Computed properties of Hf8Ni4As3P (Cm)

This crystal was derived from Hf2NiP (P21/m) by replacing 75% of the P by As in an ordered pattern.

How was it computed?
r2SCAN: meta-GGA DFT (our DFT code), gave the structure
HSE06: hybrid DFT (our DFT code), relaxed for itself

Computing times, on virtual CPUs of a shared AMD EPYC server
Method | k-points | One run
r2SCAN (our DFT code) | 6×6×5 | 4.9 min on 4 CPUs
r2SCAN (VASP) | 6×6×5 | not given
r2SCAN+rVV10 (our DFT code) | 6×6×5 | 4.6 min on 6 CPUs
OFR2 (VASP) | 6×6×5 | not given
HISS (our DFT code) | 6×6×5 | 3.4 min on 16 CPUs
HSE06 (our DFT code) | 6×6×5 | 4 min on 16 CPUs
One run is the wall time to compute the 16-atom cell from scratch, at fixed geometry with those k-points, plus any analysis of its bands, orbitals and charges, which differs between methods.

The properties listed below are for a state with no moment on Ni. The formation energy's elemental references include orthorhombic P. HSE06 tends to make a metal's bands too wide and its moments too large, so a GGA is often nearer to measurement. The density of states is a broadened average over interpolated bands, and can be 20% or more from the value at the Fermi level itself. The k-mesh alone can make changes of about 3% in the density of states, so its trend here is hardly resolved.

Where are the atoms?
data_Hf8Ni4As3P
_symmetry_space_group_name_H-M 'Cm'
_symmetry_Int_Tables_number 8
_cell_length_a 10.46
_cell_length_b 7.262
_cell_length_c 7.591
_cell_angle_alpha 90
_cell_angle_beta 111.15
_cell_angle_gamma 90
loop_
_atom_site_label
_atom_site_fract_x
_atom_site_fract_y
_atom_site_fract_z
As1 0.2033 0.2514 0.2912
P1 0.0494 0 0.7104
As2 0.5468 0 0.708
Ni1 0.2006 0.2445 0.7937
Ni2 0.5432 0 0.2036
Ni3 0.0459 0 0.2054
Hf1 0.4833 0.2563 0.4248
Hf2 0.7727 0 0.5837
Hf3 0.266 0 0.5809
Hf4 0.4779 0.2552 0.93
Hf5 0.7728 0 0.064
Hf6 0.273 0 0.0647

What does the calculation predict?
Formation energy (eV/atom): r2SCAN gives −0.904, HSE06 gives −0.924
Volume per atom (Å³): r2SCAN gives 16.81, HSE06 gives 16.84
Density of states within 0.4 eV of E_F (states/eV per atom): r2SCAN gives 0.58, HSE06 gives 0.42

It has no band gap in r2SCAN, and the states at the Fermi level are mainly Hf d and Ni d. It has none in HISS or HSE06 either.

What is known of its stability?
At 0 K, the machine-learned potential MACE-MPA-0 finds no imaginary vibration in a supercell of 64 atoms.